Crystal record: La2HfRh4Si3 (P-4m2)

This crystal was modelled from La2HfRh4Ge3 (P-4m2) by replacing Ge by Si.

Method
The geometry is from r2SCAN (VASP, 500 eV cutoff) under symmetry constraints. Values from PBEsol (VASP), the machine-learned potential PET-MAD-S 1.6 and BEEF-vdW (VASP) follow a separate relaxation.

Computing times, on virtual CPUs of a shared Intel Xeon server
Method | k-points | One run
r2SCAN (VASP) | 7×7×3 | 3.7 min on 2 CPUs
PBEsol (VASP) | 7×7×3 | 3.3 min on 1 CPU
BEEF-vdW (VASP) | 7×7×3 | 2.6 min on 2 CPUs
PET-MAD-S 1.6 | n/a | under 1 s on 1 CPU
One run is the wall time to compute the 10-atom cell from scratch, at fixed geometry with those k-points, plus any analysis of its bands, orbitals and charges, which differs between methods.

BEEF-vdW is a GGA with nonlocal correlation for dispersion forces, fitted with surface chemistry in mind. The density of states is a broadened average over interpolated bands, and can be 20% or more from the value at the Fermi level itself.

Structure
Tetragonal, P-4m2 (No. 115), with a = 4.164 Å, c = 10.627 Å
Si 1b (1/2, 1/2, 0), 2g (1/2, 0, 0.3818)
Rh 1c (1/2, 1/2, 1/2), 1d (0, 0, 1/2), 2g (1/2, 0, 0.1468)
La 2g (0, 1/2, 0.2612)
Hf 1a (0, 0, 0)

Properties
Property | Method and value
Formation energy (eV/atom) | r2SCAN gives −1.073, PBEsol gives −1.029, PET-MAD-S 1.6 gives −1.089, BEEF-vdW gives −0.983
Volume per atom (Å³) | r2SCAN gives 18.43, PBEsol gives 18.00, PET-MAD-S 1.6 gives 18.33, BEEF-vdW gives 18.79
Bulk modulus (GPa) | PET-MAD-S 1.6 gives 127
Density of states at E_F (states/eV per atom) | r2SCAN gives 0.46, PBEsol gives 0.49, BEEF-vdW gives 0.51

It has no band gap in r2SCAN.

Stability
At 0 K, PET-MAD-S 1.6 finds no imaginary vibration in a supercell of 40 atoms.